Relaxed structures: GaAl2N2As

One point defect at a time was put into GaAl2N2As: N vacancy (site 1 of 4); As vacancy (site 1 of 2); N-on-As antisite (site 2 of 2). The perfect cell has 48 atoms. Its lattice was held, and the atoms relaxed.

A neutral N vacancy (site 1 of 4) in GaAl2N2As (P3m1), 48-atom cell, relaxed in r2SCAN:
{"group": "P3m1", "cell": {"a": 6.754, "c": 16.914}, "sites": [["Al", "1a", 0, 0, 0.1775], ["Al", "1b", "1/3", "2/3", 0.039], ["Al", "1b", "1/3", "2/3", 0.3177], ["Al", "1b", "1/3", "2/3", 0.6828], ["Al", "3d", 0.3334, 0.1667, 0.0369], ["Al", "3d", 0.3336, 0.1668, 0.3183], ["Al", "3d", 0.3517, 0.1758, 0.6842], ["Al", "3d", 0.5002, 0.0004, 0.1777], ["As", "1b", "1/3", "2/3", 0.5337], ["As", "1b", "1/3", "2/3", 0.8926], ["As", "3d", 0.2886, 0.1443, 0.8893], ["As", "3d", 0.3332, 0.1666, 0.536], ["Ga", "1a", 0, 0, 0.4639], ["Ga", "1a", 0, 0, 0.7619], ["Ga", "3d", 0.5013, 0.0027, 0.4628], ["Ga", "3d", 0.5052, 0.0104, 0.825], ["N", "1a", 0, 0, 0.0662], ["N", "1a", 0, 0, 0.3471], ["N", "1b", "1/3", "2/3", 0.2056], ["N", "3d", 0.0001, 0.5001, 0.0655], ["N", "3d", 0.0006, 0.5003, 0.3457], ["N", "3d", 0.3332, 0.1666, 0.2063], ["N", "3d", 0.5003, 0.0006, 0.708]]}

A neutral N vacancy (site 1 of 4) in GaAl2N2As (P3m1), 48-atom cell, relaxed in PBEsol:
{"group": "P3m1", "cell": {"a": 6.721, "c": 17.023}, "sites": [["Al", "1a", 0, 0, 0.1778], ["Al", "1b", "1/3", "2/3", 0.0397], ["Al", "1b", "1/3", "2/3", 0.3175], ["Al", "1b", "1/3", "2/3", 0.6841], ["Al", "3d", 0.3335, 0.1667, 0.3177], ["Al", "3d", 0.3341, 0.1671, 0.0384], ["Al", "3d", 0.3503, 0.1752, 0.6833], ["Al", "3d", 0.5, 0, 0.1781], ["As", "1b", "1/3", "2/3", 0.5336], ["As", "1b", "1/3", "2/3", 0.8926], ["As", "3d", 0.28, 0.14, 0.8914], ["As", "3d", 0.3338, 0.1669, 0.5366], ["Ga", "1a", 0, 0, 0.4622], ["Ga", "1a", 0, 0, 0.7633], ["Ga", "3d", 0.5017, 0.0034, 0.4609], ["Ga", "3d", 0.5083, 0.0166, 0.8241], ["N", "1a", 0, 0, 0.0667], ["N", "1a", 0, 0, 0.346], ["N", "1b", "1/3", "2/3", 0.2057], ["N", "3d", 0.0001, 0.5, 0.7079], ["N", "3d", 0.0005, 0.5002, 0.0661], ["N", "3d", 0.0006, 0.5003, 0.3447], ["N", "3d", 0.3332, 0.1666, 0.206]]}

A neutral As vacancy (site 1 of 2) in GaAl2N2As (P3m1), 48-atom cell, relaxed in r2SCAN:
{"group": "P3m1", "cell": {"a": 6.754, "c": 16.914}, "sites": [["Al", "1a", 0, 0, 0.0399], ["Al", "1a", 0, 0, 0.3162], ["Al", "1a", 0, 0, 0.6815], ["Al", "1c", "2/3", "1/3", 0.176], ["Al", "3d", 0.0049, 0.5025, 0.684], ["Al", "3d", 0.1675, 0.335, 0.1758], ["Al", "3d", 0.5, 0, 0.3164], ["Al", "3d", 0.5014, 0.0028, 0.0343], ["As", "1a", 0, 0, 0.5322], ["As", "3d", 0.015, 0.5075, 0.8893], ["As", "3d", 0.5002, 0.0004, 0.5334], ["Ga", "1c", "2/3", "1/3", 0.4609], ["Ga", "1c", "2/3", "1/3", 0.8252], ["Ga", "3d", 0.1293, 0.2587, 0.8269], ["Ga", "3d", 0.1669, 0.3338, 0.4611], ["N", "1a", 0, 0, 0.2037], ["N", "1c", "2/3", "1/3", 0.0644], ["N", "1c", "2/3", "1/3", 0.3438], ["N", "1c", "2/3", "1/3", 0.7076], ["N", "3d", 0.0004, 0.5002, 0.2044], ["N", "3d", 0.1664, 0.3328, 0.0635], ["N", "3d", 0.1667, 0.3334, 0.344], ["N", "3d", 0.1669, 0.3337, 0.705]]}

A neutral As vacancy (site 1 of 2) in GaAl2N2As (P3m1), 48-atom cell, relaxed in PBEsol:
{"group": "P3m1", "cell": {"a": 6.721, "c": 17.023}, "sites": [["Al", "1a", 0, 0, 0.0366], ["Al", "1a", 0, 0, 0.316], ["Al", "1a", 0, 0, 0.6809], ["Al", "1c", "2/3", "1/3", 0.1762], ["Al", "3d", 0.0002, 0.5001, 0.3159], ["Al", "3d", 0.0044, 0.5022, 0.6851], ["Al", "3d", 0.1668, 0.3337, 0.1756], ["Al", "3d", 0.5012, 0.0024, 0.0356], ["As", "1a", 0, 0, 0.5321], ["As", "3d", 0.018, 0.509, 0.8906], ["As", "3d", 0.5008, 0.0015, 0.5346], ["Ga", "1c", "2/3", "1/3", 0.4593], ["Ga", "1c", "2/3", "1/3", 0.8252], ["Ga", "3d", 0.1285, 0.257, 0.8263], ["Ga", "3d", 0.1679, 0.3359, 0.4598], ["N", "1a", 0, 0, 0.204], ["N", "1c", "2/3", "1/3", 0.0647], ["N", "1c", "2/3", "1/3", 0.3432], ["N", "1c", "2/3", "1/3", 0.7082], ["N", "3d", 0.0003, 0.5001, 0.2041], ["N", "3d", 0.1663, 0.3327, 0.0635], ["N", "3d", 0.1667, 0.3335, 0.7051], ["N", "3d", 0.1668, 0.3337, 0.3437]]}

A neutral N-on-As antisite (site 2 of 2) in GaAl2N2As (P3m1), 48-atom cell, relaxed in r2SCAN:
{"group": "P3m1", "cell": {"a": 6.754, "c": 16.914}, "sites": [["Al", "1a", 0, 0, 0.0407], ["Al", "1a", 0, 0, 0.3195], ["Al", "1a", 0, 0, 0.6509], ["Al", "1c", "2/3", "1/3", 0.1813], ["Al", "3d", 0.0001, 0.5001, 0.0383], ["Al", "3d", 0.002, 0.501, 0.3231], ["Al", "3d", 0.1675, 0.335, 0.18], ["Al", "3d", 0.5016, 0.0032, 0.6748], ["As", "1a", 0, 0, 0.8919], ["As", "3d", 0.0068, 0.5034, 0.8885], ["As", "3d", 0.5003, 0.0006, 0.5317], ["Ga", "1c", "2/3", "1/3", 0.4626], ["Ga", "1c", "2/3", "1/3", 0.821], ["Ga", "3d", 0.1492, 0.2985, 0.4724], ["Ga", "3d", 0.1624, 0.3249, 0.8141], ["N", "1a", 0, 0, 0.2067], ["N", "1a", 0, 0, 0.5248], ["N", "1c", "2/3", "1/3", 0.067], ["N", "1c", "2/3", "1/3", 0.3466], ["N", "1c", "2/3", "1/3", 0.7049], ["N", "3d", 0.002, 0.501, 0.2093], ["N", "3d", 0.1636, 0.3271, 0.3518], ["N", "3d", 0.1638, 0.3277, 0.6967], ["N", "3d", 0.1671, 0.3342, 0.0666]]}

A neutral N-on-As antisite (site 2 of 2) in GaAl2N2As (P3m1), 48-atom cell, relaxed in PBEsol:
{"group": "P3m1", "cell": {"a": 6.721, "c": 17.023}, "sites": [["Al", "1a", 0, 0, 0.0413], ["Al", "1a", 0, 0, 0.3194], ["Al", "1a", 0, 0, 0.6499], ["Al", "1c", "2/3", "1/3", 0.1813], ["Al", "3d", 0.0024, 0.5012, 0.323], ["Al", "3d", 0.1677, 0.3353, 0.1799], ["Al", "3d", 0.5, 0, 0.0382], ["Al", "3d", 0.5016, 0.0033, 0.6758], ["As", "1a", 0, 0, 0.8936], ["As", "3d", 0.0087, 0.5043, 0.8887], ["As", "3d", 0.5002, 0.0005, 0.5327], ["Ga", "1c", "2/3", "1/3", 0.4613], ["Ga", "1c", "2/3", "1/3", 0.821], ["Ga", "3d", 0.1491, 0.2981, 0.4715], ["Ga", "3d", 0.1612, 0.3223, 0.8132], ["N", "1a", 0, 0, 0.2067], ["N", "1a", 0, 0, 0.5245], ["N", "1c", "2/3", "1/3", 0.0671], ["N", "1c", "2/3", "1/3", 0.3464], ["N", "1c", "2/3", "1/3", 0.7053], ["N", "3d", 0.0018, 0.5009, 0.2095], ["N", "3d", 0.1633, 0.3267, 0.6962], ["N", "3d", 0.1638, 0.3276, 0.3519], ["N", "3d", 0.1672, 0.3345, 0.0668]]}
